Computed properties of Sr3CaAu2Zn6 (Pm)

This crystal was modelled from Ca2AuZn3 (Cm) by replacing 75% of the Ca by Sr in an ordered pattern.

Method
The geometry is from r2SCAN (VASP, 450 eV cutoff) under symmetry constraints. Values from PBEsol (Quantum ESPRESSO) and the machine-learned potential PET-OMat-S follow a separate relaxation.

Computing times, on virtual CPUs of a shared Intel Xeon server
Method | k-points | One run
r2SCAN (VASP) | 8×5×5 | not given
PBEsol (Quantum ESPRESSO) | 8×5×5 | 6 min on 16 CPUs
PET-OMat-S | n/a | under 1 s on 1 CPU
One run is the wall time to compute the 12-atom cell from scratch, at fixed geometry with those k-points, plus any analysis of its bands, orbitals and charges, which differs between methods.

An atom moved by 1.0 Å as the cell relaxed, so its bonds may not be those that it was built with. The density of states is a broadened average over interpolated bands, and can be 20% or more from the value at the Fermi level itself.

Structure
The crystal is monoclinic (Pm). Its primitive cell in POSCAR format:
Sr3CaAu2Zn6
1.0
0 4.6161 0
-5.2502 0 5.5779
5.7459 0 5.2841
Sr Ca Zn Au
3 1 6 2
Direct
0 0.9949 0.9072
0.5 0.4942 0.4008
0.5 0.991 0.5004
0 0.4907 0.9977
0 0.3103 0.6264
0.5 0.7971 0.118
0 0.1841 0.2858
0.5 0.673 0.7973
0 0.799 0.2812
0.5 0.3169 0.7868
0 0.6871 0.6207
0.5 0.2036 0.1119

Properties
Property | Method and value
Formation energy (eV/atom) | r2SCAN gives −0.429, PBEsol gives −0.382, PET-OMat-S gives −0.433
Volume per atom (Å³) | r2SCAN gives 23.00, PBEsol gives 22.01, PET-OMat-S gives 24.71
Bulk modulus (GPa) | PET-OMat-S gives 32
Density of states within 0.4 eV of E_F (states/eV per atom) | r2SCAN gives 0.57, PBEsol gives 0.58

It has no band gap in r2SCAN.

Stability
At 0 K, PET-OMat-S finds no imaginary vibration in a supercell of 24 atoms.